Cubic CsInH4 from first principles

CsInH4 was derived from CsBH4 (F-43m) by replacing B by In.

We optimised the atoms and lattice with plane-wave r2SCAN in our DFT code, keeping the symmetry. For comparison we relaxed it with the hybrid HSE06 (our DFT code) and PBEsol (VASP).

Computing times, on virtual CPUs of a shared Intel Xeon server
Method | k-points | One run
r2SCAN (our DFT code) | 6×6×6 | 55 s on 1 CPU
PBEsol (VASP) | 6×6×6 | not given
SCAN+rVV10 (VASP) | 6×6×6 | not given
r2SCAN+D3(BJ) (GPAW) | 6×6×6 | not given
SCAN0 (VASP) | 3×3×3 | not given
HSE06 (our DFT code) | 3×3×3 | 56 s on 1 CPU
RPA@r2SCAN (VASP) | n/a | not given
One run is the wall time to compute the 6-atom cell from scratch, at fixed geometry with those k-points, plus any analysis of its bands, orbitals and charges, which differs between methods. Semilocal runs correct the energies, forces and stresses of SCAN0 (VASP) and HSE06 (our DFT code) for a coarse k-mesh, and a single run's time leaves them out. The RPA's time for a cell covers about twenty starts of its program, on the primitive cell and several k-meshes, which count as one run.

A machine-learned potential finds that this structure, once disturbed, distorts and gains at least 11 meV per atom. The HSE06 k-mesh is coarse, which can put its gap about 0.05 eV off.

The crystal is cubic (F-43m). Its primitive cell in extended XYZ format, in Å:
6
Lattice="0 4.1045 4.1045 4.1045 0 4.1045 4.1045 4.1045 0" pbc="T T T"
H 3.086 5.124 3.086
H 3.086 3.086 5.124
H 5.124 5.124 5.124
H 5.124 3.086 3.086
In 4.105 4.105 4.105
Cs 0 0 0

Band gap (eV): r2SCAN gives 4.67, HSE06 gives 5.36, PBEsol gives 4.08
Formation energy (eV/atom): r2SCAN gives −0.121, HSE06 gives −0.081, PBEsol gives −0.074
Volume per atom (Å³): r2SCAN gives 23.05, HSE06 gives 23.71, PBEsol gives 21.19
Mean static permittivity: r2SCAN gives 5.8, PBEsol gives 5.9
Bulk modulus (GPa): HSE06 gives 7, PBEsol gives 8

In r2SCAN the gap is indirect; the valence edge is mainly H s and In p; the conduction edge is mainly In p and Cs d. LDA in our DFT code disagrees on the volume per atom, giving 19.40 Å³. The cohesive energies that follow leave out zero-point motion and spin-orbit coupling. Auxiliary-field quantum Monte Carlo (AFQMC, in our DFT code with VASP) gives a cohesive energy of 2.23 ± 0.06 eV/atom at the r2SCAN geometry, while PBEsol gives 2.20, r2SCAN gives 2.19, Hartree-Fock gives 1.57 and the RPA on Hartree-Fock's orbitals gives 2.05.

At 0 K, r2SCAN finds it unstable, with imaginary vibration at the zone centre (down to 77i cm⁻¹), though PBEsol finds no imaginary vibration at the zone centre. The RPA's numerical error is about 5 meV per atom in a crystal with a clear gap and 15 in one without, or at times three times that, so it doesn't resolve smaller differences. In RPA@r2SCAN (VASP), at the r2SCAN geometry, this crystal's formation energy from the elements is −0.065 eV/atom.